Relaxed structures: W2CoB2

A uniaxial stress strained W2CoB2 along [100]. Positive strain is tensile. The atoms and the rest of the lattice relaxed, so that the only stress is the imposed one.

W2CoB2 (Immm), -1% uniaxial strain along [100], relaxed in PBEsol (VASP):
{"group": "Immm", "cell": {"a": 3.132, "b": 4.542, "c": 7.071}, "sites": [["B", "4h", 0, 0.2066, 0.5], ["Co", "2a", 0, 0, 0], ["W", "4j", 0, 0.5, 0.201]]}

W2CoB2 (Immm), -0.5% uniaxial strain along [100], relaxed in PBEsol (VASP):
{"group": "Immm", "cell": {"a": 3.148, "b": 4.535, "c": 7.06}, "sites": [["B", "4h", 0, 0.207, 0.5], ["Co", "2a", 0, 0, 0], ["W", "4j", 0, 0.5, 0.2011]]}

W2CoB2 (Immm), +0.5% uniaxial strain along [100], relaxed in PBEsol (VASP):
{"group": "Immm", "cell": {"a": 3.18, "b": 4.522, "c": 7.038}, "sites": [["B", "4h", 0, 0.2077, 0.5], ["Co", "2a", 0, 0, 0], ["W", "4j", 0, 0.5, 0.2013]]}

W2CoB2 (Immm), +1% uniaxial strain along [100], relaxed in PBEsol (VASP):
{"group": "Immm", "cell": {"a": 3.195, "b": 4.515, "c": 7.027}, "sites": [["B", "4h", 0, 0.208, 0.5], ["Co", "2a", 0, 0, 0], ["W", "4j", 0, 0.5, 0.2014]]}

W2CoB2 (Immm), +1% uniaxial strain along [100], other dimensions held, relaxed in PBEsol (VASP):
{"group": "Immm", "cell": {"a": 3.195, "b": 4.529, "c": 7.048}, "sites": [["B", "4h", 0, 0.2078, 0.5], ["Co", "2a", 0, 0, 0], ["W", "4j", 0, 0.5, 0.2013]]}
